Relaxed structures: ZrSi2O6

Biaxial strain was applied to ZrSi2O6 in the (001) plane. Positive strain is tensile. Indices refer to the conventional cell of the ordered crystal (C222). The atoms and the rest of the lattice relaxed, so that the only stress is the imposed one.

ZrSi2O6 (C222), +1.5% biaxial strain in the (001) plane, relaxed in PBE (VASP):
{"group": "C222", "cell": {"a": 5.289, "b": 10.123, "c": 5.924}, "sites": [["O", "4h", 0, 0.2243, 0.5], ["O", "8l", 0.2039, 0.3811, 0.1885], ["Si", "4k", 0.25, 0.25, 0.3444], ["Zr", "2b", 0, 0.5, 0]]}

ZrSi2O6 (C222), +3% biaxial strain in the (001) plane, relaxed in PBE (VASP):
{"group": "C222", "cell": {"a": 5.367, "b": 10.273, "c": 5.804}, "sites": [["O", "4h", 0, 0.2249, 0.5], ["O", "8l", 0.2024, 0.3803, 0.1874], ["Si", "4k", 0.25, 0.25, 0.3442], ["Zr", "2b", 0, 0.5, 0]]}

ZrSi2O6 (C222), +4.5% biaxial strain in the (001) plane, relaxed in PBE (VASP):
{"group": "C222", "cell": {"a": 5.445, "b": 10.423, "c": 5.681}, "sites": [["O", "4h", 0, 0.2253, 0.5], ["O", "8l", 0.201, 0.3795, 0.1864], ["Si", "4k", 0.25, 0.25, 0.3439], ["Zr", "2b", 0, 0.5, 0]]}

ZrSi2O6 (C222), +4.5% biaxial strain in the (001) plane, other dimensions held, relaxed in PBE (VASP):
{"group": "C222", "cell": {"a": 5.445, "b": 10.423, "c": 6.042}, "sites": [["O", "4h", 0, 0.2247, 0.5], ["O", "8l", 0.1901, 0.3778, 0.1906], ["Si", "4k", 0.25, 0.25, 0.3465], ["Zr", "2b", 0, 0.5, 0]]}
